Relaxed structures: TaNbC2

Films of TaNbC2 with (11-20) faces were cut to different thicknesses. Each has the bulk's composition, and bare surfaces. The in-plane lattice was held at the bulk's, and all atoms relaxed.

The (11-20) surface of TaNbC2 (P-6m2), 5.5 Å film, relaxed in LDA:
12
Lattice="4.3658 0 0 0 6.3421 0 0 0 16.672" pbc="T T F"
C 2.434 1.178 6.289
Ta 0.251 1.019 6.506
C 0.251 5.352 6.677
Nb 2.434 5.506 6.88
C 0.251 1.926 8.336
Nb 2.434 1.918 8.336
C 2.434 3.997 8.336
Ta 0.251 4.102 8.336
Nb 2.434 5.506 9.792
C 0.251 5.352 9.995
Ta 0.251 1.019 10.166
C 2.434 1.178 10.383

The (11-20) surface of TaNbC2 (P-6m2), 7.3 Å film, relaxed in LDA:
16
Lattice="4.3658 0 0 0 6.3421 0 0 0 18.508" pbc="T T F"
C 2.434 1.219 6.296
Ta 0.251 1.067 6.507
C 0.251 5.423 6.739
Nb 2.434 5.516 6.829
C 0.251 1.963 8.346
Nb 2.434 1.995 8.32
Ta 0.251 4.106 8.347
C 2.434 4.08 8.316
Ta 0.251 0.935 10.161
C 2.434 0.909 10.192
C 0.251 5.134 10.162
Nb 2.434 5.166 10.188
Nb 2.434 2.345 11.679
C 0.251 2.252 11.769
Ta 0.251 4.238 12.001
C 2.434 4.39 12.212

The (11-20) surface of TaNbC2 (P-6m2), 9.2 Å film, relaxed in LDA:
20
Lattice="4.3658 0 0 0 6.3421 0 0 0 20.344" pbc="T T F"
C 2.434 1.211 6.251
Ta 0.251 1.076 6.48
C 0.251 5.435 6.776
Nb 2.434 5.545 6.898
C 0.251 1.98 8.309
Nb 2.434 1.989 8.29
Ta 0.251 4.135 8.375
C 2.434 4.071 8.382
Ta 0.251 0.989 10.172
C 2.434 1.047 10.172
C 0.251 5.225 10.172
Nb 2.434 5.279 10.172
C 0.251 1.98 12.035
Ta 0.251 4.135 11.969
C 2.434 4.071 11.962
Nb 2.434 1.989 12.054
Nb 2.434 5.545 13.446
C 0.251 5.435 13.568
Ta 0.251 1.076 13.864
C 2.434 1.211 14.093

The (11-20) surface of TaNbC2 (P-6m2), 11.0 Å film, relaxed in LDA:
24
Lattice="4.3658 0 0 0 6.3421 0 0 0 22.18" pbc="T T F"
C 2.434 1.222 6.271
Ta 0.251 1.072 6.509
C 0.251 5.425 6.767
Nb 2.434 5.551 6.915
C 0.251 1.965 8.348
Nb 2.434 1.95 8.323
C 2.434 4.034 8.366
Ta 0.251 4.125 8.369
C 0.251 5.281 10.119
Nb 2.434 5.321 10.084
Ta 0.251 1.03 10.22
C 2.434 1.077 10.283
C 2.434 4.248 11.897
Ta 0.251 4.201 11.96
C 0.251 2.11 12.061
Nb 2.434 2.15 12.096
C 2.434 0.863 13.814
Ta 0.251 0.954 13.811
C 0.251 5.136 13.832
Nb 2.434 5.121 13.857
Nb 2.434 2.38 15.265
C 0.251 2.254 15.413
Ta 0.251 4.243 15.671
C 2.434 4.393 15.908
